Tetragonal SrLaCu2Al12 from first principles

This crystal was built from SrCuGa6 (P4/mmm) by replacing 50% of the Sr by La in an ordered pattern, then replacing Ga by Al.

The geometry is from r2SCAN (VASP, 500 eV cutoff) under symmetry constraints. Single-point runs followed with GAM (VASP). Values from the machine-learned potential PET-OMAD-S follow a separate relaxation.

Computing times, on virtual CPUs of a shared Intel Xeon server
Method | k-points | One run
r2SCAN (VASP) | 5×5×5 | not given
r2SCAN (GPAW) | 5×5×5 | 13 min on 8 CPUs
GAM (VASP) | 5×5×5 | not given
PET-OMAD-S | n/a | under 1 s on 1 CPU
One run is the wall time to compute the 16-atom cell from scratch, at fixed geometry with those k-points, plus any analysis of its bands, orbitals and charges, which differs between methods.

GAM is a nonseparable gradient functional of the Minnesota family, made for molecules, including those with transition metals. The density of states is a broadened average over interpolated bands, and can be 20% or more from the value at the Fermi level itself.

Property | Method and value
Formation energy (eV/atom) | r2SCAN gives −0.272, PET-OMAD-S gives −0.191
Volume per atom (Å³) | r2SCAN gives 19.36, PET-OMAD-S gives 19.02
Bulk modulus (GPa) | PET-OMAD-S gives 69
Density of states within 0.4 eV of E_F (states/eV per atom) | r2SCAN gives 0.27, GAM gives 0.33

It has no band gap in r2SCAN.

At 0 K, PET-OMAD-S finds it unstable, with imaginary vibration in a supercell of 64 atoms (down to 53i cm⁻¹).

Tetragonal, I4/mmm (No. 139), with a = 6.135 Å, c = 16.456 Å
Cu 4e (0, 0, 0.2490)
Al 8g (0, 1/2, 0.0772), 16m (0.251, 0.251, 0.1685)
La 2a (0, 0, 0)
Sr 2b (0, 0, 1/2)